Relaxed structures from a DFT study of Ca on Si's site in SiC (F-43m)

They can include metastable forms and reference structures, such as a clean host or a free molecule. Learned potentials proposed many of the starting structures, and made any amorphous part.

A periodic cell (C36CaSi35, net moment 2 μB), relaxed in DD-RSH-CAM:
72
Lattice="0 -4.3567 8.7134 8.7134 0 4.3567 -4.3567 8.7134 0" pbc="T T T"
C -1.083 3.267 1.102
C 1.242 1.231 1.24
Si 2.194 0.031 2.205
Si 0.04 2.191 2.2
Si -2.177 4.356 2.197
Si 2.178 4.362 2.196
Si -0.002 6.532 2.193
C 1.094 -1.087 3.274
C -1.08 1.098 3.256
C 3.303 1.091 3.307
C 1.098 3.297 3.299
C -1.088 5.444 3.28
C 3.256 5.457 3.286
C 1.088 7.623 3.284
Si 0.01 0.024 4.332
Si -2.165 2.17 4.343
Si 4.371 0.01 4.379
Si 2.192 2.188 4.366
Si 6.476 2.244 4.386
Si 0.014 4.357 4.36
Si 4.34 4.382 4.375
Si -2.173 6.546 4.356
Si 2.155 6.519 4.41
C 1.102 1.086 5.446
C -1.058 3.245 5.411
C 3.273 -1.09 5.453
C 5.457 1.091 5.467
C 3.271 3.276 5.463
C -3.27 5.44 5.455
C 1.054 5.42 5.467
C 5.446 5.445 5.465
C 3.134 7.482 5.594
Si 4.353 -2.179 6.544
Si 0.011 -2.107 6.474
Si 2.188 -0.001 6.537
Si 0.014 2.165 6.53
Si 4.357 2.182 6.549
Si -2.112 4.359 6.475
Si 6.535 -0.026 6.556
Si 2.173 4.356 6.552
Si 4.331 6.528 6.565
C -3.011 3.003 7.38
C 1.103 -1.102 7.629
C 5.413 -1.091 7.642
C -1.051 1.048 7.62
C 3.265 1.092 7.632
C 1.082 3.258 7.631
C 5.447 3.265 7.638
C -1.106 5.442 7.625
C 3.268 5.413 7.666
Si 6.521 -2.178 8.703
Si 0.019 -0.024 8.724
Si 4.353 -0.007 8.71
Si -2.119 2.113 8.744
Si 2.168 2.169 8.719
Si -0.028 4.346 8.699
Si 4.352 4.342 8.731
Si 2.204 -2.162 8.757
C 5.394 -3.259 9.77
C 7.615 -1.053 9.759
C 3.286 -1.048 9.812
C 1.086 1.085 9.814
C 5.459 1.068 9.769
C -1.092 3.264 9.813
C 3.261 3.258 9.826
Si 4.339 2.105 10.847
Si 2.097 4.347 10.84
Si 4.342 -2.163 10.9
Si 6.536 0.004 10.884
C 7.357 -3.003 11.727
C 5.412 -1.044 11.981
Ca 4.357 4.368 12.901

A periodic cell (C36CaSi35, charge -1, net moment 1 μB), relaxed in DD-RSH-CAM:
72
Lattice="0 -4.3567 8.7134 8.7134 0 4.3567 -4.3567 8.7134 0" pbc="T T T"
C -1.075 3.26 1.092
C 1.266 1.246 1.26
Si 2.204 0.023 2.197
Si 0.052 2.197 2.205
Si -2.174 4.357 2.183
Si 2.191 4.366 2.196
Si -0.001 6.529 2.18
C 1.1 -1.094 3.269
C -1.074 1.095 3.251
C 3.311 1.086 3.31
C 1.104 3.303 3.301
C -1.084 5.441 3.272
C 3.264 5.458 3.282
C 1.096 7.619 3.28
Si 0.016 0.019 4.325
Si -2.161 2.168 4.349
Si 4.378 0.001 4.377
Si 2.195 2.185 4.364
Si 6.471 2.252 4.372
Si 0.007 4.35 4.365
Si 4.34 4.388 4.371
Si -2.172 6.533 4.356
Si 2.163 6.508 4.409
C 1.104 1.083 5.443
C -1.06 3.252 5.413
C 3.277 -1.096 5.45
C 5.467 1.086 5.461
C 3.274 3.271 5.461
C -3.263 5.432 5.451
C 1.054 5.412 5.462
C 5.451 5.442 5.456
C 3.116 7.455 5.617
Si 0.017 -2.113 6.461
Si 2.189 -0.006 6.534
Si 0.006 2.164 6.53
Si 4.364 2.18 6.546
Si -2.156 4.306 6.52
Si -0.007 6.52 6.547
Si 6.532 -0.041 6.566
Si 2.173 4.352 6.552
Si 4.336 6.517 6.559
C -3.104 3.097 7.473
C 1.106 -1.11 7.626
C 5.406 -1.095 7.644
C -1.05 1.047 7.627
C 3.268 1.088 7.625
C 1.084 3.253 7.631
C 5.454 3.262 7.633
C -1.106 5.433 7.621
C 3.272 5.404 7.666
Si 6.524 -2.181 8.698
Si 0.019 -0.02 8.711
Si 4.36 -0.001 8.716
Si -2.161 2.155 8.691
Si 2.178 2.168 8.72
Si -0.032 4.343 8.696
Si 4.356 4.336 8.733
Si 2.212 -2.171 8.755
C 5.396 -3.261 9.765
C 7.618 -1.051 9.751
C 3.29 -1.046 9.808
C 1.093 1.079 9.809
C 5.453 1.066 9.76
C 3.27 3.249 9.822
C -1.088 3.257 9.806
Si 2.106 4.34 10.827
Si 4.342 -2.164 10.896
Si 6.539 0.016 10.878
Si 4.399 2.146 10.887
C 7.342 -2.986 11.696
C 5.41 -1.039 11.974
Ca 8.622 -4.262 12.983

A periodic cell (C36CaSi35, charge -2), relaxed in DD-RSH-CAM:
72
Lattice="0 -4.3567 8.7134 8.7134 0 4.3567 -4.3567 8.7134 0" pbc="T T T"
C -1.079 3.263 1.084
C 1.287 1.274 1.279
Si 2.212 0.038 2.205
Si 0.053 2.212 2.197
Si -2.174 4.357 2.169
Si 2.19 4.375 2.193
Si 0 6.545 2.18
C -1.071 1.102 3.239
C 1.094 -1.086 3.262
C 3.317 1.091 3.316
C 1.102 3.316 3.303
C -1.09 5.449 3.264
C 3.257 5.469 3.283
C 1.093 7.628 3.277
Si 0.006 0.022 4.325
Si -2.164 2.168 4.34
Si 6.511 2.214 4.315
Si 4.384 0.004 4.381
Si 2.193 2.19 4.359
Si 0 4.358 4.359
Si 4.338 4.389 4.362
Si -2.186 6.533 4.356
Si 2.148 6.516 4.408
C 3.268 -1.094 5.447
C 1.102 1.09 5.44
C -1.061 3.253 5.401
C -3.274 5.436 5.445
C 5.47 1.089 5.457
C 3.27 3.275 5.459
C 1.041 5.413 5.463
C 5.444 5.45 5.45
C 3.088 7.435 5.639
Si -0.039 -2.151 6.498
Si 2.178 -0.009 6.536
Si 0 2.166 6.526
Si 4.366 2.177 6.534
Si -2.165 4.307 6.504
Si 2.169 4.356 6.549
Si -0.018 6.523 6.547
Si 6.522 -0.039 6.564
Si 4.322 6.509 6.567
C -3.084 3.074 7.445
C 1.101 -1.111 7.623
C 5.398 -1.097 7.645
C -1.043 1.04 7.623
C 3.261 1.094 7.621
C 1.08 3.256 7.625
C 5.452 3.264 7.622
C -1.119 5.43 7.615
C 3.267 5.397 7.673
Si 6.52 -2.179 8.709
Si 0.024 -0.024 8.71
Si 4.355 0.001 8.71
Si -2.154 2.147 8.677
Si 2.179 2.181 8.724
Si 4.354 4.331 8.738
Si -0.032 4.353 8.694
Si 2.211 -2.159 8.752
C 7.628 -1.045 9.745
C 5.453 1.062 9.749
C 5.39 -3.272 9.759
C 3.293 -1.038 9.809
C 1.09 1.089 9.808
C -1.096 3.264 9.799
C 3.268 3.253 9.826
Si 4.355 -2.161 10.893
Si 6.537 0.005 10.875
Si 4.397 2.145 10.876
Si 2.144 4.397 10.866
C 7.428 -3.07 11.781
C 5.404 -1.033 11.984
Ca 8.706 -4.348 13.065

A periodic cell (C36CaSi35), relaxed in HSE06:
72
Lattice="0 -4.3567 8.7134 8.7134 0 4.3567 -4.3567 8.7134 0" pbc="T T T"
C -1.081 3.252 1.087
C 1.354 1.332 1.348
Si 2.244 -0.031 2.238
Si -0.005 2.234 2.248
Si -2.186 4.354 2.183
Si 2.188 4.374 2.196
Si 0 6.52 2.179
C 1.093 -1.099 3.267
C -1.087 1.087 3.252
C 3.306 1.094 3.307
C 1.112 3.297 3.302
C -1.088 5.434 3.265
C 3.265 5.454 3.28
C 1.09 7.614 3.273
Si 0.008 0.013 4.331
Si 4.377 -0.012 4.376
Si 2.192 2.181 4.378
Si 6.464 2.238 4.369
Si -0.001 4.353 4.367
Si 4.34 4.383 4.37
Si -2.175 6.52 4.355
Si 2.17 6.517 4.395
C 3.27 -1.103 5.445
C 1.096 1.078 5.443
C -1.067 3.247 5.413
C -3.268 5.43 5.443
C 5.454 1.083 5.457
C 3.271 3.269 5.459
C 1.062 5.415 5.452
C 5.45 5.439 5.453
C 3.132 7.477 5.592
Si 0.01 -2.125 6.453
Si 2.187 -0.008 6.527
Si -0.001 2.162 6.53
Si 4.355 2.175 6.544
Si -2.167 4.303 6.511
Si 2.172 4.351 6.548
Si -0.002 6.518 6.533
Si 4.33 6.512 6.548
Si 6.52 -0.045 6.555
C -3.128 3.12 7.491
C 1.096 -1.116 7.621
C 5.404 -1.099 7.639
C -1.058 1.047 7.625
C 3.26 1.083 7.622
C 1.081 3.251 7.625
C 5.447 3.256 7.628
C -1.106 5.429 7.612
C 3.27 5.407 7.658
Ca -0.012 -4.186 8.709
Si 6.522 -2.185 8.692
Si 2.254 -2.131 8.7
Si 0.013 -0.017 8.71
Si 4.359 0.002 8.709
Si -2.171 2.151 8.687
Si 2.174 2.167 8.715
Si 6.536 2.167 8.711
Si -0.023 4.341 8.693
Si 4.35 4.331 8.726
C 5.401 -3.264 9.768
C 3.29 -1.051 9.82
C 7.611 -1.058 9.752
C 1.089 1.074 9.805
C 5.442 1.067 9.77
C 3.265 3.245 9.815
C -1.089 3.252 9.8
Si 2.114 4.328 10.83
Si 4.354 -2.169 10.894
Si 6.534 0.013 10.878
Si 4.385 2.156 10.892
C 7.358 -3.014 11.714
C 5.411 -1.047 11.973

A periodic cell (C36CaSi35), relaxed in DD-RSH-CAM:
72
Lattice="0 -4.3567 8.7134 8.7134 0 4.3567 -4.3567 8.7134 0" pbc="T T T"
C -1.081 3.252 1.087
C 1.354 1.333 1.348
Si 2.244 -0.03 2.239
Si -0.004 2.234 2.248
Si -2.186 4.354 2.183
Si 2.188 4.374 2.196
Si 0 6.521 2.179
C 1.093 -1.099 3.267
C -1.087 1.087 3.252
C 3.307 1.094 3.308
C 1.112 3.297 3.302
C -1.088 5.434 3.265
C 3.265 5.454 3.28
C 1.09 7.614 3.273
Si 0.008 0.013 4.331
Si 4.377 -0.012 4.376
Si 2.192 2.181 4.378
Si 6.464 2.238 4.368
Si 0 4.353 4.367
Si 4.34 4.383 4.37
Si -2.175 6.52 4.354
Si 2.17 6.517 4.395
C 3.27 -1.103 5.445
C 1.096 1.078 5.443
C -1.067 3.248 5.412
C -3.269 5.429 5.443
C 5.455 1.082 5.457
C 3.271 3.269 5.459
C 1.062 5.415 5.452
C 5.45 5.44 5.453
C 3.132 7.477 5.593
Si 0.01 -2.125 6.453
Si 2.187 -0.008 6.527
Si -0.001 2.162 6.53
Si 4.355 2.175 6.544
Si -2.167 4.303 6.51
Si 2.172 4.351 6.547
Si -0.002 6.518 6.533
Si 4.33 6.511 6.548
Si 6.52 -0.045 6.556
C -3.128 3.119 7.491
C 1.096 -1.116 7.622
C 5.404 -1.099 7.639
C -1.058 1.047 7.625
C 3.26 1.083 7.622
C 1.081 3.251 7.625
C 5.447 3.256 7.628
C -1.107 5.428 7.612
C 3.27 5.407 7.657
Ca -0.012 -4.185 8.709
Si 6.522 -2.186 8.693
Si 2.254 -2.13 8.7
Si 0.013 -0.017 8.71
Si 4.359 0.002 8.709
Si -2.171 2.151 8.687
Si 2.174 2.167 8.715
Si 6.536 2.167 8.711
Si -0.023 4.341 8.693
Si 4.35 4.331 8.726
C 5.401 -3.264 9.767
C 3.29 -1.05 9.82
C 7.61 -1.058 9.752
C 1.089 1.074 9.805
C 5.442 1.067 9.77
C 3.265 3.245 9.815
C -1.089 3.252 9.8
Si 2.114 4.329 10.83
Si 4.355 -2.169 10.894
Si 6.534 0.013 10.878
Si 4.385 2.156 10.892
C 7.358 -3.014 11.714
C 5.411 -1.047 11.973
